Ba2Sr2AsSbI2 (P2/m)

Ba2Sr2AsSbI2 was derived from Pb4AsSbBr2 (P2/m) by replacing Pb by Sr, then replacing 50% of the Sr by Ba in an ordered pattern, then replacing Br by I.

How was it computed?
HSE06: hybrid DFT (our DFT code), gave the structure
r2SCAN: meta-GGA DFT (our DFT code), relaxed for itself

Computing times, on virtual CPUs of a shared Intel Xeon server
Method | k-points | One run
HSE06 (our DFT code) | 3×5×3 | 2.4 min on 2 CPUs
r2SCAN (our DFT code) | 3×5×3 | 3.2 min on 1 CPU
TASK (VASP) | 3×5×3 | not given
r2SCAN+D3(BJ)-ATM (our DFT code) | 3×5×3 | 80 s on 1 CPU
DD-RSH-CAM (our DFT code) | 2×3×2 | 2.2 min on 1 CPU
One run is the wall time to compute the 8-atom cell from scratch, at fixed geometry with those k-points, plus any analysis of its bands, orbitals and charges, which differs between methods. One run of DD-RSH-CAM (our DFT code) leaves out the run for its permittivity.

Spin-orbit coupling is left out of the properties listed below, though the crystal holds I and Sb. The formation energy's elemental references include the I2 molecule.

Where are the atoms?
The crystal is monoclinic (P2/m). Its primitive cell in JSON:
{"lattice_angstrom": [[8.4096, 0.0, 0.0637], [0.0, 4.8498, 0.0], [-2.7571, 0.0, 8.1689]], "species": ["As", "I", "I", "Sb", "Sr", "Sr", "Ba", "Ba"], "fractional": [[0.5, 0.5, 0.0], [0.0, 0.5, 0.5], [0.5, 0.0, 0.5], [0.0, 0.0, 0.0], [0.2796, 0.0, 0.8102], [0.7204, 0.0, 0.1898], [0.2456, 0.5, 0.2182], [0.7544, 0.5, 0.7818]]}

What is known of its stability?
At 0 K, HSE06 finds no imaginary vibration at the zone centre, though PBEsol in our DFT code finds a vibration that is very soft or unstable.

What does the calculation predict?
Property | Method and value
Band gap (eV) | HSE06 gives 1.60, r2SCAN gives 1.27
Formation energy (eV/atom) | HSE06 gives −1.609, r2SCAN gives −1.717
Volume per atom (Å³) | HSE06 gives 41.75, r2SCAN gives 41.71

In HSE06 the gap is direct. TASK in the program VASP disagrees on the band gap, giving 2.11 eV. PBEsol in our DFT code disagrees on the band gap, giving 0.82 eV.